Relaxed structures: GePb3

In GePb3, every Ge atom was replaced by C or Sn. Each began in the structure of GePb3, and the atoms and the lattice relaxed within its symmetry.

CPb3 (P-4m2), relaxed in PBE (VASP):
{"group": "P-4m2", "cell": {"a": 3.669, "c": 8.467}, "sites": [["C", "1a", 0, 0, 0], ["Pb", "1c", 0.5, 0.5, 0.5], ["Pb", "2g", 0, 0.5, 0.8338]]}

SnPb3 (P-4m2), held on the lattice of GePb3, relaxed in PBE (VASP) (doubtful):
{"group": "P-4m2", "cell": {"a": 4.74, "c": 6.861}, "sites": [["Pb", "1c", 0.5, 0.5, 0.5], ["Pb", "2g", 0, 0.5, 0.7568], ["Sn", "1a", 0, 0, 0]]}
